Relaxed structures: CaCu3Ge4O12

In CaCu3Ge4O12, a fraction x of the Ge atoms was replaced by Si. Every composition used one cell of 20 atoms with 4 of these sites, and the atoms and the lattice relaxed.

CaCu3Ge4O12 (Im-3), spin-polarized, relaxed in HSE06 (our DFT code):
{"group": "Im-3", "cell": {"a": 7.211}, "sites": [["Ca", "2a", 0, 0, 0], ["Cu", "6b", 0, 0, 0.5], ["Ge", "8c", 0.25, 0.25, 0.25], ["O", "24g", 0, 0.3006, 0.1852]]}

CaCu3Ge4O12 (Im-3), spin-polarized, relaxed in PBEsol (our DFT code):
{"group": "Im-3", "cell": {"a": 7.233}, "sites": [["Ca", "2a", 0, 0, 0], ["Cu", "6b", 0, 0, 0.5], ["Ge", "8c", 0.25, 0.25, 0.25], ["O", "24g", 0, 0.3011, 0.1825]]}

CaCu3Ge4O12 (Im-3), spin-polarized, relaxed in r2SCAN (our DFT code):
{"group": "Im-3", "cell": {"a": 7.218}, "sites": [["Ca", "2a", 0, 0, 0], ["Cu", "6b", 0, 0, 0.5], ["Ge", "8c", 0.25, 0.25, 0.25], ["O", "24g", 0, 0.3007, 0.1844]]}

CaCu3Ge4O12 (Im-3), spin-polarized, relaxed in GAM (VASP):
{"group": "Im-3", "cell": {"a": 7.379}, "sites": [["Ca", "2a", 0, 0, 0], ["Cu", "6b", 0, 0, 0.5], ["Ge", "8c", 0.25, 0.25, 0.25], ["O", "24g", 0, 0.299, 0.1845]]}

CaCu3Ge4O12 (Im-3), spin-polarized, relaxed in r2SCAN+rVV10 (our DFT code):
{"group": "Im-3", "cell": {"a": 7.201}, "sites": [["Ca", "2a", 0, 0, 0], ["Cu", "6b", 0, 0, 0.5], ["Ge", "8c", 0.25, 0.25, 0.25], ["O", "24g", 0, 0.3007, 0.1844]]}

CaCu3Ge4O12 (Im-3), spin-polarized, relaxed in B3LYP (our DFT code):
{"group": "Im-3", "cell": {"a": 7.282}, "sites": [["Ca", "2a", 0, 0, 0], ["Cu", "6b", 0, 0, 0.5], ["Ge", "8c", 0.25, 0.25, 0.25], ["O", "24g", 0, 0.3006, 0.1843]]}

CaCu3SiGe3O12 (R-3), spin-polarized, relaxed in PBEsol (our DFT code):
{"group": "R-3", "cell": {"a": 10.123, "c": 6.207}, "sites": [["Ca", "3a", 0, 0, 0], ["Cu", "9e", 0, 0.5, 0], ["Ge", "9d", 0, 0.5, 0.5], ["O", "18f", 0.0214, 0.1558, 0.6706], ["O", "18f", 0.0389, 0.2616, 0.0775], ["Si", "3b", 0, 0, 0.5]]}

CaCu3SiGe3O12 (R-3), spin-polarized, relaxed in r2SCAN (our DFT code):
{"group": "R-3", "cell": {"a": 10.107, "c": 6.196}, "sites": [["Ca", "3a", 0, 0, 0], ["Cu", "9e", 0, 0.5, 0], ["Ge", "9d", 0, 0.5, 0.5], ["O", "18f", 0.0227, 0.1565, 0.6702], ["O", "18f", 0.0381, 0.2621, 0.0758], ["Si", "3b", 0, 0, 0.5]]}

CaCu3SiGe3O12 (R-3), spin-polarized, relaxed in GAM (VASP):
{"group": "R-3", "cell": {"a": 10.317, "c": 6.318}, "sites": [["Ca", "3a", 0, 0, 0], ["Cu", "9e", 0, 0.5, 0], ["Ge", "9d", 0, 0.5, 0.5], ["O", "18f", 0.0229, 0.1548, 0.6696], ["O", "18f", 0.0372, 0.2609, 0.074], ["Si", "3b", 0, 0, 0.5]]}

CaCu3SiGe3O12 (R-3), spin-polarized, relaxed in r2SCAN+rVV10 (our DFT code):
{"group": "R-3", "cell": {"a": 10.083, "c": 6.182}, "sites": [["Ca", "3a", 0, 0, 0], ["Cu", "9e", 0, 0.5, 0], ["Ge", "9d", 0, 0.5, 0.5], ["O", "18f", 0.0227, 0.1565, 0.6702], ["O", "18f", 0.0381, 0.2621, 0.0759], ["Si", "3b", 0, 0, 0.5]]}

CaCu3SiGe3O12 (R-3), spin-polarized, relaxed in B3LYP (our DFT code):
{"group": "R-3", "cell": {"a": 10.191, "c": 6.247}, "sites": [["Ca", "3a", 0, 0, 0], ["Cu", "9e", 0, 0.5, 0], ["Ge", "9d", 0, 0.5, 0.5], ["O", "18f", 0.0224, 0.1561, 0.6701], ["O", "18f", 0.038, 0.262, 0.0756], ["Si", "3b", 0, 0, 0.5]]}

CaCu3Si2Ge2O12 (C2/m), spin-polarized, relaxed in PBEsol (our DFT code):
{"group": "C2/m", "cell": {"a": 10.016, "b": 7.095, "c": 7.084, "beta": 134.97}, "sites": [["Ca", "2a", 0, 0, 0], ["Cu", "2b", 0, 0.5, 0], ["Cu", "2c", 0, 0, 0.5], ["Cu", "2d", 0, 0.5, 0.5], ["Ge", "4e", 0.25, 0.25, 0], ["O", "4i", 0.186, 0, 0.8865], ["O", "4i", 0.1893, 0, 0.4862], ["O", "8j", 0.009, 0.298, 0.1966], ["O", "8j", 0.2016, 0.312, 0.693], ["Si", "4f", 0.25, 0.25, 0.5]]}

CaCu3Si2Ge2O12 (C2/m), spin-polarized, relaxed in r2SCAN (our DFT code):
{"group": "C2/m", "cell": {"a": 10.002, "b": 7.088, "c": 7.075, "beta": 134.97}, "sites": [["Ca", "2a", 0, 0, 0], ["Cu", "2b", 0, 0.5, 0], ["Cu", "2c", 0, 0, 0.5], ["Cu", "2d", 0, 0.5, 0.5], ["Ge", "4e", 0.25, 0.25, 0], ["O", "4i", 0.1882, 0, 0.8891], ["O", "4i", 0.1903, 0, 0.4871], ["O", "8j", 0.0086, 0.2977, 0.1979], ["O", "8j", 0.202, 0.3105, 0.6937], ["Si", "4f", 0.25, 0.25, 0.5]]}

CaCu3Si2Ge2O12 (C2/m), spin-polarized, relaxed in GAM (VASP):
{"group": "C2/m", "cell": {"a": 10.182, "b": 7.224, "c": 7.202, "beta": 134.97}, "sites": [["Ca", "2a", 0, 0, 0], ["Cu", "2b", 0, 0.5, 0], ["Cu", "2c", 0, 0, 0.5], ["Cu", "2d", 0, 0.5, 0.5], ["Ge", "4f", 0.25, 0.25, 0.5], ["O", "4i", 0.1894, 0, 0.4861], ["O", "4i", 0.1912, 0, 0.8959], ["O", "8j", 0.0105, 0.2956, 0.8202], ["O", "8j", 0.2039, 0.3094, 0.7138], ["Si", "4e", 0.25, 0.25, 0]]}

CaCu3Si2Ge2O12 (C2/m), spin-polarized, relaxed in r2SCAN+rVV10 (our DFT code):
{"group": "C2/m", "cell": {"a": 9.979, "b": 7.072, "c": 7.059, "beta": 134.97}, "sites": [["Ca", "2a", 0, 0, 0], ["Cu", "2b", 0, 0.5, 0], ["Cu", "2c", 0, 0, 0.5], ["Cu", "2d", 0, 0.5, 0.5], ["Ge", "4e", 0.25, 0.25, 0], ["O", "4i", 0.1881, 0, 0.8889], ["O", "4i", 0.1903, 0, 0.4872], ["O", "8j", 0.0085, 0.2977, 0.1978], ["O", "8j", 0.2019, 0.3105, 0.6938], ["Si", "4f", 0.25, 0.25, 0.5]]}

CaCu3Si2Ge2O12 (C2/m), spin-polarized, relaxed in B3LYP (our DFT code):
{"group": "C2/m", "cell": {"a": 10.079, "b": 7.145, "c": 7.129, "beta": 134.97}, "sites": [["Ca", "2a", 0, 0, 0], ["Cu", "2b", 0, 0.5, 0], ["Cu", "2c", 0, 0, 0.5], ["Cu", "2d", 0, 0.5, 0.5], ["Ge", "4e", 0.25, 0.25, 0], ["O", "4i", 0.1884, 0, 0.8896], ["O", "4i", 0.19, 0, 0.4869], ["O", "8j", 0.009, 0.2976, 0.1983], ["O", "8j", 0.2021, 0.3106, 0.6935], ["Si", "4f", 0.25, 0.25, 0.5]]}

CaCu3Si3GeO12 (R-3), spin-polarized, relaxed in PBEsol (our DFT code):
{"group": "R-3", "cell": {"a": 9.921, "c": 6.075}, "sites": [["Ca", "3a", 0, 0, 0], ["Cu", "9e", 0, 0.5, 0], ["Ge", "3b", 0, 0, 0.5], ["O", "18f", 0.0304, 0.1682, 0.681], ["O", "18f", 0.0348, 0.261, 0.07], ["Si", "9d", 0, 0.5, 0.5]]}

CaCu3Si3GeO12 (R-3), spin-polarized, relaxed in r2SCAN (our DFT code):
{"group": "R-3", "cell": {"a": 9.913, "c": 6.069}, "sites": [["Ca", "3a", 0, 0, 0], ["Cu", "9e", 0, 0.5, 0], ["Ge", "3b", 0, 0, 0.5], ["O", "18f", 0.0315, 0.1684, 0.68], ["O", "18f", 0.0344, 0.2613, 0.0692], ["Si", "9d", 0, 0.5, 0.5]]}

CaCu3Si3GeO12 (R-3), spin-polarized, relaxed in GAM (VASP):
{"group": "R-3", "cell": {"a": 10.071, "c": 6.174}, "sites": [["Ca", "3a", 0, 0, 0], ["Cu", "9e", 0, 0.5, 0], ["Ge", "3b", 0, 0, 0.5], ["O", "18f", 0.0332, 0.2604, 0.0669], ["O", "18f", 0.034, 0.1693, 0.6815], ["Si", "9d", 0, 0.5, 0.5]]}

CaCu3Si3GeO12 (R-3), spin-polarized, relaxed in r2SCAN+rVV10 (our DFT code):
{"group": "R-3", "cell": {"a": 9.892, "c": 6.056}, "sites": [["Ca", "3a", 0, 0, 0], ["Cu", "9e", 0, 0.5, 0], ["Ge", "3b", 0, 0, 0.5], ["O", "18f", 0.0315, 0.1684, 0.6799], ["O", "18f", 0.0344, 0.2613, 0.0692], ["Si", "9d", 0, 0.5, 0.5]]}

CaCu3Si3GeO12 (R-3), spin-polarized, relaxed in B3LYP (our DFT code):
{"group": "R-3", "cell": {"a": 9.985, "c": 6.113}, "sites": [["Ca", "3a", 0, 0, 0], ["Cu", "9e", 0, 0.5, 0], ["Ge", "3b", 0, 0, 0.5], ["O", "18f", 0.0318, 0.1686, 0.6802], ["O", "18f", 0.0344, 0.2612, 0.0693], ["Si", "9d", 0, 0.5, 0.5]]}

CaCu3Si4O12 (Im-3), spin-polarized, relaxed in PBEsol (our DFT code):
{"group": "Im-3", "cell": {"a": 6.941}, "sites": [["Ca", "2a", 0, 0, 0], ["Cu", "6b", 0, 0, 0.5], ["O", "24g", 0, 0.2949, 0.1935], ["Si", "8c", 0.25, 0.25, 0.25]]}

CaCu3Si4O12 (Im-3), spin-polarized, relaxed in r2SCAN (our DFT code):
{"group": "Im-3", "cell": {"a": 6.937}, "sites": [["Ca", "2a", 0, 0, 0], ["Cu", "6b", 0, 0, 0.5], ["O", "24g", 0, 0.2947, 0.1947], ["Si", "8c", 0.25, 0.25, 0.25]]}

CaCu3Si4O12 (Im-3), spin-polarized, relaxed in GAM (VASP):
{"group": "Im-3", "cell": {"a": 7.037}, "sites": [["Ca", "2a", 0, 0, 0], ["Cu", "6b", 0, 0, 0.5], ["O", "24g", 0, 0.2923, 0.1968], ["Si", "8c", 0.25, 0.25, 0.25]]}

CaCu3Si4O12 (Im-3), spin-polarized, relaxed in r2SCAN+rVV10 (our DFT code):
{"group": "Im-3", "cell": {"a": 6.923}, "sites": [["Ca", "2a", 0, 0, 0], ["Cu", "6b", 0, 0, 0.5], ["O", "24g", 0, 0.2948, 0.1946], ["Si", "8c", 0.25, 0.25, 0.25]]}

CaCu3Si4O12 (Im-3), spin-polarized, relaxed in B3LYP (our DFT code):
{"group": "Im-3", "cell": {"a": 6.984}, "sites": [["Ca", "2a", 0, 0, 0], ["Cu", "6b", 0, 0, 0.5], ["O", "24g", 0, 0.2946, 0.1947], ["Si", "8c", 0.25, 0.25, 0.25]]}
